MoWPt6Ge8 (R3)

This crystal was modelled from WRu3Ge4 (R3; itself made from RuGe by substitution) by replacing 50% of the W by Mo in an ordered pattern, then replacing Ru by Pt.

Structure relaxed by r2SCAN in the program VASP. Relaxed separately: PBEsol (GPAW) and the machine-learned potential MACE-MPA-0.

Computing times, on virtual CPUs of a shared AMD EPYC server
Method | k-points | One run
r2SCAN (VASP) | 5×5×5 | not given
r2SCAN (GPAW) | 5×5×5 | 6.9 min on 8 CPUs
PBEsol (GPAW) | 5×5×5 | 3.5 min on 8 CPUs
SCAN (VASP) | 5×5×5 | not given
mBEEF (VASP) | 5×5×5 | not given
HSE06 (VASP) | 3×3×3 | not given
MACE-MPA-0 | n/a | under 1 s on 1 CPU
One run is the wall time to compute the 16-atom cell from scratch, at fixed geometry with those k-points, plus any analysis of its bands, orbitals and charges, which differs between methods.

The crystal is trigonal (R3). Its primitive cell in POSCAR format:
MoWPt6Ge8
1.0
3.5933 -2.0746 5.6259
-3.5933 -2.0746 5.6259
0 -4.1491 -5.6259
Ge Pt Mo W
8 6 1 1
Direct
0.0473 0.0473 0.9527
0.5466 0.5466 0.4534
0.0446 0.5205 0.6115
0.5452 0.0173 0.1108
0.3885 0.0446 0.4795
0.8892 0.5452 0.9827
0.5205 0.3885 0.9554
0.0173 0.8892 0.4548
0.198 0.7346 0.1325
0.701 0.2406 0.6395
0.8675 0.198 0.2654
0.3605 0.701 0.7594
0.7346 0.8675 0.802
0.2406 0.3605 0.299
0.1998 0.1998 0.8002
0.6987 0.6987 0.3013

Property | Method and value
Formation energy (eV/atom) | r2SCAN gives −0.155, PBEsol gives −0.254, MACE-MPA-0 gives −0.209
Volume per atom (Å³) | r2SCAN gives 15.73, PBEsol gives 15.41, MACE-MPA-0 gives 15.78
Bulk modulus (GPa) | MACE-MPA-0 gives 120

It has no band gap in r2SCAN.

At 0 K, MACE-MPA-0 finds no imaginary vibration at the zone centre.